Relaxed structures: SrMgAgAl2

One point defect at a time was put into SrMgAgAl2: Al vacancy (5-fold site); Sr vacancy; Mg-on-Sr antisite. The perfect cell has 25 atoms. Its lattice was held, and the atoms relaxed.

SrMgAgAl2 (Imm2), relaxed in PBEsol:
{"group": "Imm2", "cell": {"a": 4.39, "b": 4.507, "c": 11.532}, "sites": [["Ag", "2a", 0, 0, 0.6149], ["Al", "2a", 0, 0, 0.3914], ["Al", "2b", 0, 0.5, 0.7512], ["Mg", "2b", 0, 0.5, 0.2505], ["Sr", "2a", 0, 0, 0.0006]]}

SrMgAgAl2 (Imm2), relaxed in r2SCAN+D3(BJ):
{"group": "Imm2", "cell": {"a": 4.393, "b": 4.526, "c": 11.519}, "sites": [["Ag", "2a", 0, 0, 0.6147], ["Al", "2a", 0, 0, 0.3894], ["Al", "2b", 0, 0.5, 0.7525], ["Mg", "2b", 0, 0.5, 0.2511], ["Sr", "2a", 0, 0, 0.0009]]}

A neutral Al vacancy (5-fold site) in SrMgAgAl2 (Imm2), 25-atom cell, relaxed in r2SCAN:
24
Lattice="6.6348 2.2782 -5.7974 6.6348 2.2782 5.7974 2.2116 -6.8348 5.7974" pbc="T T T"
Sr 6.661 2.287 -5.728
Al 8.846 2.278 -2.883
Mg 6.618 -0.307 -2.817
Al 6.628 2.179 -1.325
Sr 8.827 -0.015 -0.006
Sr 4.398 -0.009 0.069
Ag 11.08 2.277 1.31
Ag 2.179 -2.291 1.357
Ag 6.635 -2.278 1.438
Ag 11.091 -2.266 1.357
Al 10.953 0.019 2.812
Al 6.612 -4.593 2.907
Mg 4.387 -2.258 2.934
Mg 8.883 -2.298 2.934
Al 6.658 0.036 2.907
Mg 8.846 2.278 2.89
Al 4.423 -4.561 4.53
Al 8.846 0.004 4.53
Al 4.43 0.1 4.472
Sr 6.635 -2.278 5.762
Sr 11.077 -2.264 5.791
Ag 8.824 -4.555 7.108
Al 8.951 -2.297 8.61
Mg 6.651 -4.249 8.778

A neutral Al vacancy (5-fold site) in SrMgAgAl2 (Imm2), 25-atom cell, relaxed in PBEsol:
24
Lattice="6.5854 2.2535 -5.7659 6.5854 2.2535 5.7659 2.1951 -6.7605 5.7659" pbc="T T T"
Al 8.78 2.253 -2.872
Mg 6.565 -0.32 -2.777
Al 6.569 2.161 -1.298
Sr 8.769 -0.01 -0.023
Sr 8.808 -4.494 0.069
Sr 4.362 -0.013 0.069
Ag 6.585 -2.253 1.34
Ag 11.004 2.255 1.306
Ag 2.16 -2.262 1.367
Ag 11.01 -2.245 1.367
Al 10.858 0.016 2.795
Al 6.559 -4.532 2.867
Mg 8.782 -2.268 2.906
Mg 4.389 -2.239 2.906
Al 6.612 0.025 2.867
Mg 8.78 2.253 2.872
Al 4.401 -4.512 4.538
Al 8.769 0.005 4.538
Al 4.407 0.093 4.468
Sr 6.585 -2.253 5.741
Sr 10.987 -2.243 5.743
Ag 8.752 -4.509 7.072
Al 8.898 -2.27 8.561
Mg 6.605 -4.187 8.755

A neutral Al vacancy (5-fold site) in SrMgAgAl2 (Imm2), 25-atom cell, relaxed in r2SCAN+D3(BJ):
24
Lattice="6.5895 2.2628 -5.7596 6.5895 2.2628 5.7596 2.1965 -6.7885 5.7596" pbc="T T T"
Al 8.786 2.263 -2.862
Mg 6.572 -0.321 -2.779
Al 6.579 2.165 -1.317
Sr 8.772 -0.012 -0.014
Sr 8.812 -4.515 0.067
Sr 4.367 -0.011 0.067
Ag 11.009 2.263 1.304
Ag 2.162 -2.275 1.357
Ag 6.589 -2.263 1.37
Ag 11.017 -2.251 1.357
Al 10.878 0.018 2.805
Al 6.564 -4.553 2.882
Mg 8.803 -2.281 2.909
Mg 4.376 -2.245 2.909
Al 6.615 0.027 2.882
Mg 8.786 2.263 2.873
Al 4.404 0.098 4.442
Al 4.398 -4.529 4.507
Al 8.781 0.003 4.507
Sr 6.589 -2.263 5.73
Sr 10.997 -2.25 5.746
Ag 8.759 -4.526 7.063
Al 8.89 -2.281 8.565
Mg 6.607 -4.205 8.74

A neutral Sr vacancy in SrMgAgAl2 (Imm2), 25-atom cell, relaxed in r2SCAN:
24
Lattice="6.6348 2.2782 -5.7974 6.6348 2.2782 5.7974 2.2116 -6.8348 5.7974" pbc="T T T"
Mg 6.657 0.071 -2.978
Al 8.905 2.27 -2.847
Al 6.635 2.278 -1.32
Sr 4.42 0.006 -0.025
Sr 8.831 0.02 0.029
Ag 2.273 -2.257 1.291
Ag 6.574 -2.3 1.291
Ag 6.635 2.278 1.279
Ag 11.134 -2.278 1.394
Ag 10.982 2.278 1.394
Mg 8.824 -2.349 2.819
Mg 4.423 -2.278 2.947
Al 6.633 -0.021 2.917
Al 11.058 0 2.931
Al 6.577 -4.548 2.95
Mg 8.725 2.31 2.985
Al 8.823 -0.038 4.474
Al 13.293 0.038 4.474
Al 4.357 -4.546 4.584
Al 4.489 -0.011 4.584
Sr 6.651 -2.299 5.826
Sr 11.061 -2.284 5.772
Al 8.849 -2.257 8.715
Mg 6.756 -4.588 8.782

A neutral Sr vacancy in SrMgAgAl2 (Imm2), 25-atom cell, relaxed in PBEsol:
24
Lattice="6.5854 2.2535 -5.7659 6.5854 2.2535 5.7659 2.1951 -6.7605 5.7659" pbc="T T T"
Mg 6.61 0.059 -2.968
Al 8.844 2.253 -2.851
Al 6.585 2.253 -1.295
Sr 4.391 0.003 -0.032
Sr 8.77 0.026 0.023
Ag 6.521 -2.282 1.294
Ag 2.259 -2.225 1.294
Ag 6.585 2.253 1.27
Ag 11.047 -2.247 1.39
Ag 10.904 2.247 1.39
Mg 8.756 -2.312 2.798
Al 6.522 -4.507 2.915
Mg 4.39 -2.253 2.938
Al 6.585 -0.027 2.864
Al 10.976 0 2.913
Mg 8.672 2.28 2.951
Al 8.737 -0.027 4.488
Al 13.214 0.027 4.488
Al 4.306 -4.514 4.59
Al 4.474 0.007 4.59
Sr 10.975 -2.256 5.734
Sr 6.596 -2.28 5.789
Al 8.781 -2.227 8.63
Mg 6.694 -4.533 8.716

A neutral Sr vacancy in SrMgAgAl2 (Imm2), 25-atom cell, relaxed in r2SCAN+D3(BJ):
24
Lattice="6.5895 2.2628 -5.7596 6.5895 2.2628 5.7596 2.1965 -6.7885 5.7596" pbc="T T T"
Mg 6.613 0.069 -2.96
Al 8.845 2.256 -2.829
Al 6.589 2.263 -1.311
Sr 4.391 0.005 -0.028
Sr 8.771 0.021 0.028
Ag 6.53 -2.292 1.281
Ag 2.256 -2.234 1.281
Ag 6.589 2.263 1.269
Ag 11.056 -2.265 1.387
Ag 10.909 2.265 1.387
Mg 8.762 -2.332 2.799
Al 6.53 -4.519 2.93
Mg 4.393 -2.263 2.932
Al 6.586 -0.023 2.892
Al 10.982 0 2.912
Mg 8.665 2.294 2.966
Al 8.758 -0.035 4.448
Al 13.207 0.035 4.448
Al 4.323 -4.52 4.56
Al 4.463 -0.006 4.56
Sr 10.985 -2.268 5.731
Sr 6.604 -2.284 5.788
Mg 6.71 -4.556 8.726
Al 8.789 -2.24 8.652

A neutral Mg-on-Sr antisite in SrMgAgAl2 (Imm2), 25-atom cell, relaxed in r2SCAN:
25
Lattice="6.6348 2.2782 -5.7974 6.6348 2.2782 5.7974 2.2116 -6.8348 5.7974" pbc="T T T"
Mg 6.635 2.278 -5.457
Mg 6.656 0.015 -2.896
Al 8.862 2.288 -2.842
Al 6.635 2.278 -1.278
Sr 4.422 -0.014 -0.017
Sr 8.856 0.005 0.015
Ag 6.672 -2.385 1.284
Ag 11.009 -2.335 1.329
Ag 2.175 -2.171 1.284
Ag 6.635 2.278 1.305
Ag 11.107 2.335 1.329
Mg 4.423 -2.278 2.887
Mg 8.825 -2.293 2.901
Al 6.635 -0.022 2.868
Al 11.058 0 2.917
Mg 8.826 2.301 2.895
Al 6.619 -4.566 2.956
Al 4.35 -4.575 4.535
Al 4.497 0.019 4.535
Al 8.788 0.024 4.489
Al 13.328 -0.024 4.489
Sr 6.626 -2.283 5.813
Sr 11.06 -2.264 5.78
Mg 6.655 -4.579 8.693
Al 8.846 -2.256 8.665

A neutral Mg-on-Sr antisite in SrMgAgAl2 (Imm2), 25-atom cell, relaxed in PBEsol:
25
Lattice="6.5854 2.2535 -5.7659 6.5854 2.2535 5.7659 2.1951 -6.7605 5.7659" pbc="T T T"
Mg 6.585 2.253 -5.508
Mg 6.609 0.003 -2.874
Al 8.807 2.267 -2.834
Al 6.585 2.253 -1.255
Sr 4.39 -0.014 -0.023
Sr 8.793 0.012 0.011
Ag 6.618 -2.361 1.29
Ag 10.924 -2.304 1.332
Ag 2.162 -2.146 1.29
Ag 6.585 2.253 1.297
Ag 11.027 2.304 1.332
Al 6.59 -0.026 2.825
Al 6.559 -4.52 2.932
Mg 4.39 -2.253 2.874
Mg 8.757 -2.256 2.892
Al 10.976 0 2.891
Mg 8.763 2.276 2.868
Al 4.302 -4.534 4.539
Al 4.478 0.027 4.539
Al 8.712 0.035 4.499
Al 13.24 -0.035 4.499
Sr 10.976 -2.239 5.743
Sr 6.573 -2.266 5.777
Mg 6.603 -4.529 8.634
Al 8.776 -2.228 8.591

A neutral Mg-on-Sr antisite in SrMgAgAl2 (Imm2), 25-atom cell, relaxed in r2SCAN+D3(BJ):
25
Lattice="6.5895 2.2628 -5.7596 6.5895 2.2628 5.7596 2.1965 -6.7885 5.7596" pbc="T T T"
Mg 6.589 2.263 -5.481
Mg 6.613 0.015 -2.876
Al 8.805 2.273 -2.82
Al 6.589 2.263 -1.268
Sr 4.392 -0.015 -0.017
Sr 8.796 0.007 0.017
Ag 6.624 -2.37 1.277
Ag 10.934 -2.318 1.325
Ag 2.162 -2.155 1.277
Ag 6.589 2.263 1.298
Ag 11.031 2.318 1.325
Al 6.589 -0.023 2.848
Al 6.571 -4.536 2.939
Mg 4.393 -2.263 2.874
Mg 8.763 -2.278 2.884
Al 10.982 0 2.9
Mg 8.766 2.286 2.879
Al 4.317 -4.547 4.513
Al 4.469 0.021 4.513
Al 8.725 0.024 4.464
Al 13.24 -0.024 4.464
Sr 10.983 -2.248 5.743
Sr 6.58 -2.27 5.776
Mg 6.61 -4.549 8.639
Al 8.786 -2.24 8.608
